Relaxed structures: In3GaPSb3

In In3GaPSb3, every P atom was replaced by N or As. Each began in the structure of In3GaPSb3, and the atoms and the lattice relaxed within its symmetry.

In3GaNSb3 (Pmm2), unstable to distortion according to a learned potential, relaxed in PBE (VASP):
{"group": "Pmm2", "cell": {"a": 4.221, "b": 4.376, "c": 12.418}, "sites": [["Ga", "1a", 0, 0, 0.452], ["In", "1a", 0, 0, 0.0187], ["In", "1d", 0.5, 0.5, 0.3137], ["In", "1d", 0.5, 0.5, 0.7253], ["N", "1c", 0.5, 0, 0.3885], ["Sb", "1b", 0, 0.5, 0.158], ["Sb", "1b", 0, 0.5, 0.5764], ["Sb", "1c", 0.5, 0, 0.8673]]}

In3GaAsSb3 (Pmm2), relaxed in PBE (VASP):
{"group": "Pmm2", "cell": {"a": 4.532, "b": 4.541, "c": 12.866}, "sites": [["As", "1c", 0.5, 0, 0.3869], ["Ga", "1a", 0, 0, 0.4884], ["In", "1a", 0, 0, 0.0043], ["In", "1d", 0.5, 0.5, 0.2703], ["In", "1d", 0.5, 0.5, 0.738], ["Sb", "1b", 0, 0.5, 0.1368], ["Sb", "1b", 0, 0.5, 0.6044], ["Sb", "1c", 0.5, 0, 0.8708]]}

In3GaAsSb3 (Pmm2), held on the lattice of In3GaPSb3, relaxed in PBE (VASP):
{"group": "Pmm2", "cell": {"a": 4.488, "b": 4.517, "c": 12.711}, "sites": [["As", "1c", 0.5, 0, 0.3871], ["Ga", "1a", 0, 0, 0.4884], ["In", "1a", 0, 0, 0.0046], ["In", "1d", 0.5, 0.5, 0.2709], ["In", "1d", 0.5, 0.5, 0.7379], ["Sb", "1b", 0, 0.5, 0.1368], ["Sb", "1b", 0, 0.5, 0.6037], ["Sb", "1c", 0.5, 0, 0.8705]]}
